Relaxed structures: In2AsSb

The crystal structure of In2AsSb was changed from P4mm to Pmm2 or R3m. The composition was held, and the atoms and the lattice relaxed within each structure's symmetry.

In2AsSb (P4mm), started as P4mm, relaxed in r2SCAN (VASP):
{"group": "P4mm", "cell": {"a": 5.742, "c": 12.906}, "sites": [["As", "1a", 0, 0, 0.2754], ["As", "1a", 0, 0, 0.5644], ["As", "1a", 0, 0, 0.7543], ["As", "1b", 0.5, 0.5, 0.7173], ["In", "2c", 0, 0.5, 0.0006], ["In", "2c", 0, 0.5, 0.2685], ["In", "2c", 0, 0.5, 0.5125], ["In", "2c", 0, 0.5, 0.7517], ["Sb", "1a", 0, 0, 0.0713], ["Sb", "1b", 0.5, 0.5, 0.1963], ["Sb", "1b", 0.5, 0.5, 0.4282], ["Sb", "1b", 0.5, 0.5, 0.9263]]}

In2AsSb (P4mm), started as P4mm, relaxed in PBE (Quantum ESPRESSO):
{"group": "P4mm", "cell": {"a": 5.762, "c": 12.946}, "sites": [["As", "1a", 0, 0, 0.2794], ["As", "1a", 0, 0, 0.5646], ["As", "1a", 0, 0, 0.7561], ["As", "1b", 0.5, 0.5, 0.6957], ["In", "2c", 0, 0.5, 0.0074], ["In", "2c", 0, 0.5, 0.2688], ["In", "2c", 0, 0.5, 0.5163], ["In", "2c", 0, 0.5, 0.7601], ["Sb", "1a", 0, 0, 0.0736], ["Sb", "1b", 0.5, 0.5, 0.1812], ["Sb", "1b", 0.5, 0.5, 0.4267], ["Sb", "1b", 0.5, 0.5, 0.9176]]}

In2AsSb (P4mm), started as P4mm, relaxed in PBE+rVV10L (VASP):
{"group": "P4mm", "cell": {"a": 5.728, "c": 12.78}, "sites": [["As", "1a", 0, 0, 0.2828], ["As", "1a", 0, 0, 0.5641], ["As", "1a", 0, 0, 0.7585], ["As", "1b", 0.5, 0.5, 0.6871], ["In", "2c", 0, 0.5, 0.0087], ["In", "2c", 0, 0.5, 0.2693], ["In", "2c", 0, 0.5, 0.5172], ["In", "2c", 0, 0.5, 0.7618], ["Sb", "1a", 0, 0, 0.0737], ["Sb", "1b", 0.5, 0.5, 0.1767], ["Sb", "1b", 0.5, 0.5, 0.4274], ["Sb", "1b", 0.5, 0.5, 0.9157]]}

In2AsSb (R3m), relaxed in PBE+rVV10L (VASP):
{"group": "R3m", "cell": {"a": 4.51, "c": 22.117}, "sites": [["As", "3a", 0, 0, 0.1254], ["In", "3a", 0, 0, 0.0049], ["In", "3a", 0, 0, 0.4953], ["Sb", "3a", 0, 0, 0.6244]]}
